Mn3ZnTe4 (P-43m)

Mn3ZnTe4 was built from ZnTe (P31) by replacing 75% of the Zn by Cd in an ordered pattern, then replacing Cd by Mn.

How was it computed?
r2SCAN: meta-GGA DFT (VASP), gave the structure
HSE06: hybrid DFT (VASP), at the r2SCAN geometry
PBEsol: plane-wave DFT (GPAW), relaxed for itself

Computing times, on virtual CPUs of a shared Intel Xeon server
Method | k-points | One run
r2SCAN (VASP) | 6×6×6 | not given
r2SCAN (GPAW) | 6×6×6 | 19 min on 8 CPUs
PBEsol (GPAW) | 6×6×6 | 5.2 min on 8 CPUs
r2SCAN+rVV10 (VASP) | 6×6×6 | not given
HSE06 (VASP) | 3×3×3 | not given
One run is the wall time to compute the 8-atom cell from scratch, at fixed geometry with those k-points, plus any analysis of its bands, orbitals and charges, which differs between methods.

Spin-orbit coupling is left out of the properties listed below, though the crystal holds Te. The formation energy's elemental references include antiferromagnetic fcc Mn. The spins were started parallel, and another order may lie lower.

Where are the atoms?
The crystal is cubic (P-43m). Its primitive cell in extended XYZ format, in Å:
8
Lattice="-4.4604 2.5752 -3.6419 4.4604 2.5752 -3.6419 0 -5.1504 -3.6419" pbc="T T T"
Mn -0.743 1.288 -6.992
Mn -2.974 -2.575 -6.992
Mn -0.743 -1.288 -3.351
Zn 1.487 -2.575 -6.992
Te -0.695 -1.315 -6.102
Te 1.487 2.575 -6.023
Te 1.487 0.055 -2.46
Te 3.669 -1.315 -6.102

What is known of its stability?
At 0 K, the machine-learned potential PET-OMat-S finds no imaginary vibration in a supercell of 64 atoms.

What does the calculation predict?
Property | r2SCAN | HSE06 | PBEsol
Band gap (eV) | 0.50 | 1.33 | 0.00
Formation energy (eV/atom) | −0.558 | n/a | 0.032
Spin moment per atom (μB) | 1.87 | 1.87 | 1.85
Volume per atom (Å³) | 31.37 | n/a | 29.72

In r2SCAN the valence edge is mainly Te p and Mn d; the conduction edge is mainly Mn d and Zn s. LDA in the program VASP disagrees on the formation energy, giving 0.243 eV/atom.